Relaxed structures: Mo2S2TeSe

A uniaxial stress strained Mo2S2TeSe along [11-20]. Positive strain is tensile. Indices refer to the conventional cell of the ordered crystal (P3m1). The atoms and the rest of the lattice relaxed, so that the only stress is the imposed one.

Mo2S2TeSe (P3m1), -1% uniaxial strain along [11-20], relaxed in rev-vdW-DF2 (VASP):
{"group": "Cm", "cell": {"a": 5.712, "b": 3.257, "c": 25.768, "beta": 90.0}, "sites": [["Mo", "2a", 0.1667, 0.5, 0.3794], ["Mo", "2a", 0.167, 0.5, 0.8786], ["Mo", "2a", 0.333, 0, 0.1216], ["Mo", "2a", 0.3333, 0, 0.6366], ["S", "2a", 0.1656, 0.5, 0.1805], ["S", "2a", 0.1657, 0.5, 0.6948], ["S", "2a", 0.3343, 0, 0.4377], ["S", "2a", 0.3345, 0, 0.9375], ["Se", "2a", 0.1656, 0.5, 0.0556], ["Se", "2a", 0.3344, 0, 0.8126], ["Te", "2a", 0.1657, 0.5, 0.5611], ["Te", "2a", 0.3342, 0, 0.3039]]}

Mo2S2TeSe (P3m1), -0.5% uniaxial strain along [11-20], relaxed in rev-vdW-DF2 (VASP):
{"group": "Cm", "cell": {"a": 5.705, "b": 3.274, "c": 25.746, "beta": 90.0}, "sites": [["Mo", "2a", 0.1668, 0.5, 0.8786], ["Mo", "2a", 0.1668, 0.5, 0.3795], ["Mo", "2a", 0.3332, 0, 0.1216], ["Mo", "2a", 0.3332, 0, 0.6366], ["S", "2a", 0.1661, 0.5, 0.6948], ["S", "2a", 0.1662, 0.5, 0.1804], ["S", "2a", 0.3338, 0, 0.9375], ["S", "2a", 0.3339, 0, 0.4377], ["Se", "2a", 0.1662, 0.5, 0.0556], ["Se", "2a", 0.3338, 0, 0.8126], ["Te", "2a", 0.1661, 0.5, 0.5611], ["Te", "2a", 0.3339, 0, 0.304]]}

Mo2S2TeSe (P3m1), +0.5% uniaxial strain along [11-20], relaxed in rev-vdW-DF2 (VASP):
{"group": "Cm", "cell": {"a": 5.692, "b": 3.307, "c": 25.699, "beta": 90.0}, "sites": [["Mo", "2a", 0.1664, 0.5, 0.8785], ["Mo", "2a", 0.1665, 0.5, 0.3634], ["Mo", "2a", 0.3331, 0, 0.6205], ["Mo", "2a", 0.334, 0, 0.1213], ["S", "2a", 0.1669, 0.5, 0.5623], ["S", "2a", 0.1677, 0.5, 0.0626], ["S", "2a", 0.3327, 0, 0.8196], ["S", "2a", 0.3327, 0, 0.3053], ["Se", "2a", 0.1677, 0.5, 0.1873], ["Se", "2a", 0.3327, 0, 0.9444], ["Te", "2a", 0.1669, 0.5, 0.6959], ["Te", "2a", 0.3327, 0, 0.4388]]}

Mo2S2TeSe (P3m1), +1% uniaxial strain along [11-20], relaxed in rev-vdW-DF2 (VASP):
{"group": "Cm", "cell": {"a": 5.686, "b": 3.323, "c": 25.689, "beta": 90.0}, "sites": [["Mo", "2a", 0.1658, 0.5, 0.1215], ["Mo", "2a", 0.1669, 0.5, 0.6366], ["Mo", "2a", 0.3329, 0, 0.3796], ["Mo", "2a", 0.3344, 0, 0.8787], ["S", "2a", 0.1673, 0.5, 0.4377], ["S", "2a", 0.1685, 0.5, 0.9374], ["S", "2a", 0.3316, 0, 0.1802], ["S", "2a", 0.3326, 0, 0.6946], ["Se", "2a", 0.1684, 0.5, 0.8127], ["Se", "2a", 0.3317, 0, 0.0556], ["Te", "2a", 0.1671, 0.5, 0.3043], ["Te", "2a", 0.3327, 0, 0.5612]]}

Mo2S2TeSe (P3m1), +1% uniaxial strain along [11-20], other dimensions held, relaxed in rev-vdW-DF2 (VASP):
{"group": "Cm", "cell": {"a": 5.699, "b": 3.323, "c": 25.72, "beta": 90.0}, "sites": [["Mo", "2a", 0.1663, 0.5, 0.1215], ["Mo", "2a", 0.1666, 0.5, 0.6366], ["Mo", "2a", 0.3332, 0, 0.3795], ["Mo", "2a", 0.3339, 0, 0.8787], ["S", "2a", 0.1673, 0.5, 0.4375], ["S", "2a", 0.1678, 0.5, 0.9373], ["S", "2a", 0.3324, 0, 0.1802], ["S", "2a", 0.3325, 0, 0.6945], ["Se", "2a", 0.1678, 0.5, 0.8128], ["Se", "2a", 0.3324, 0, 0.0557], ["Te", "2a", 0.1672, 0.5, 0.3043], ["Te", "2a", 0.3326, 0, 0.5614]]}
